Relaxed structures: CdS

In CdS, every S atom was replaced by Se or Te. Each began in the structure of CdS, and the atoms and the lattice relaxed within its symmetry.

CdSe (F-43m), held on the lattice of CdS, relaxed in r2SCAN (GPAW):
{"group": "F-43m", "cell": {"a": 5.872}, "sites": [["Cd", "4a", 0, 0, 0], ["Se", "4c", 0.25, 0.25, 0.25]]}
